Sc5SiS4 (I4/m)

The starting structure is a calculated one from the Alexandria database (agm006131397).

How was it computed?
Structure relaxed by r2SCAN in our DFT code. Relaxed separately: PBEsol (our DFT code) and the machine-learned potential MACE-MPA-0.

Computing times, on virtual CPUs of a shared AMD EPYC server
Method | k-points | One run
r2SCAN (our DFT code) | 7×7×7 | 55 s on 1 CPU
r2SCAN (VASP) | 7×7×7 | not given
PBEsol (our DFT code) | 7×7×7 | 34 s on 1 CPU
MS-B86bl (VASP) | 7×7×7 | not given
r2SCAN (our DFT code, second run) | 7×7×7 | 48 s on 1 CPU
HSE06 (our DFT code) | 7×7×7 | 78 s on 8 CPUs
HSE12s (our DFT code) | 7×7×7 | 72 s on 8 CPUs
MACE-MPA-0 | n/a | under 1 s on 1 CPU
One run is the wall time to compute the 10-atom cell from scratch, at fixed geometry with those k-points, plus any analysis of its bands, orbitals and charges, which differs between methods.

The formation energy's elemental references include the S8 molecule. The density of states is a broadened average over interpolated bands, and can be 20% or more from the value at the Fermi level itself.

What does the calculation predict?
Property | Method and value
Formation energy (eV/atom) | r2SCAN gives −1.911, PBEsol gives −1.788, MACE-MPA-0 gives −1.672
Volume per atom (Å³) | r2SCAN gives 18.30, PBEsol gives 17.60, MACE-MPA-0 gives 18.12
Bulk modulus (GPa) | PBEsol gives 102, MACE-MPA-0 gives 90
Density of states at E_F (states/eV per atom) | r2SCAN gives 0.42, PBEsol gives 0.41
Shear modulus (GPa) | PBEsol gives 62, MACE-MPA-0 gives 64
Debye temperature from elasticity (K) | PBEsol gives 529, MACE-MPA-0 gives 535
Highest phonon at Γ (cm⁻¹) | PBEsol gives 397, MACE-MPA-0 gives 358

It has no band gap in r2SCAN, and the states at the Fermi level are mainly Sc d. It has none in HSE06 or HSE12s either.

What is known of its stability?
At 0 K, PBEsol finds no imaginary vibration at the zone centre.

Where are the atoms?
The crystal is tetragonal (I4/m). Its primitive cell in extended XYZ format, in Å:
10
Lattice="-4.1682 -4.1682 -2.6325 4.1682 4.1682 -2.6325 4.1682 -4.1682 2.6325" pbc="T T T"
Si 0 0 -2.633
S 1.651 -3.339 -2.633
S 2.517 -0.829 0
S 0.829 -5.819 0
S 3.339 1.651 -2.633
Sc 0 0 0
Sc -0.816 -2.472 -2.633
Sc 4.984 -1.696 0
Sc 1.696 -3.353 0
Sc 2.472 -0.816 -2.633